Orthorhombic AgCu3O2 from first principles

The starting structure is that of Cu2O (Pn-3m), with 1/4 of the Cu replaced by Ag in one ordered arrangement.

Method
The geometry is from PBEsol (Quantum ESPRESSO, 50 Ry cutoff) under symmetry constraints. Single-point runs followed with local-orbital PBEsol+U+D3 (SIESTA; U = 4.5 eV on Cu 3d). Values from the machine-learned potential MACE-MPA-0+D3(BJ) follow a separate relaxation.

Computing times, on virtual CPUs of a shared server
Method | k-points | One run
PBEsol (Quantum ESPRESSO) | 6×6×3 | 1.8 min on 8 CPUs
PBEsol+U+D3 (SIESTA) | 6×6×3 | not given
MACE-MPA-0+D3(BJ) | n/a | under 1 s on 1 CPU
One run is the wall time to compute the 12-atom cell from scratch, at fixed geometry with those k-points, plus any analysis of its bands, orbitals and charges, which differs between methods.

In PBEsol, the conduction edge lies off the points of symmetry and was only roughly located, which at times puts the electron mass 10% or more off.

Structure
The crystal is orthorhombic (Cmce). Its primitive cell in extended XYZ format, in Å:
12
Lattice="2.8431 -3.4773 0 2.8431 3.4773 0 0 0 8.3681" pbc="T T T"
O 2.843 1.533 5.153
O 2.843 -1.944 7.399
O 2.843 1.944 0.969
O 2.843 -1.533 3.215
Cu 4.265 1.439 6.276
Cu 1.422 1.439 6.276
Cu 2.843 0 4.184
Cu 1.422 -1.439 2.092
Cu 4.265 -1.439 2.092
Cu 0 0 0
Ag 0 0 4.184
Ag 2.843 0 0

Properties
Property | Method and value
Band gap (eV) | PBEsol gives 0.52, PBEsol+U+D3 gives 0.56
Formation energy (eV/atom) | PBEsol gives −0.326, MACE-MPA-0+D3(BJ) gives −0.349
Volume per atom (Å³) | PBEsol gives 13.79, MACE-MPA-0+D3(BJ) gives 13.93
Harmonic-mean electron mass (m_e) | PBEsol gives 0.888, PBEsol+U+D3 gives 1.406
Harmonic-mean hole mass (m_e) | PBEsol gives 0.37, PBEsol+U+D3 gives 0.44

In PBEsol the gap is nearly direct.

Stability
At 0 K, MACE-MPA-0+D3(BJ) finds almost no stiffness against one strain.